Computed properties of In3PSb2 (Pmm2)

This crystal was derived from In3PAs2 (Pmm2; itself made from InAs by substitution) by replacing As by Sb.

Our DFT code relaxed the cell in r2SCAN, with our DFT code's soft PAW datasets, plane waves to 500 eV, Gaussian smearing of 0.02 eV. That geometry also served for the hybrid HSE06+D4 (our DFT code). A copy was also relaxed with PBEsol (our DFT code) and the machine-learned potential SevenNet-l3i5.

Computing times, on virtual CPUs of a shared Intel Xeon (Granite Rapids) server
Method | k-points | One run
r2SCAN (our DFT code) | 6×2×5 | 3.1 min on 2 CPUs
r2SCAN (VASP) | 6×2×5 | not given
PBEsol (our DFT code) | 6×2×5 | 3 min on 1 CPU
HSE06+D4 (our DFT code) | 4×1×3 | 6.2 min on 2 CPUs
SevenNet-l3i5 | n/a | under 1 s on 1 CPU
One run is the wall time to compute the 12-atom cell from scratch, at fixed geometry with those k-points, plus any analysis of its bands, orbitals and charges, which differs between methods.

The formation energy's elemental references include orthorhombic P.

The crystal is orthorhombic (Pmm2). Its primitive cell in POSCAR format:
In3PSb2
1.0
4.4782 0 0
0 13.4765 0
0 0 6.3287
P Sb In
2 4 6
Direct
0 0.3406 0.9996
0 0.6594 0.9996
0.5 0.1753 0.4999
0 0 0.0033
0.5 0.8247 0.4999
0.5 0.5 0.5019
0.5 0.337 0.7804
0 0.1832 0.2334
0.5 0 0.736
0 0.8168 0.2334
0.5 0.663 0.7804
0 0.5 0.2323

At 0 K, SevenNet-l3i5 finds no imaginary vibration in a supercell of 48 atoms.

Band gap (eV): r2SCAN gives 0.00, HSE06+D4 gives 0.15, PBEsol gives 0.00
Formation energy (eV/atom): r2SCAN gives −0.248, PBEsol gives −0.083, SevenNet-l3i5 gives −0.145
Volume per atom (Å³): r2SCAN gives 31.83, PBEsol gives 31.29, SevenNet-l3i5 gives 32.98
Bulk modulus (GPa): SevenNet-l3i5 gives 43

It has no band gap in r2SCAN.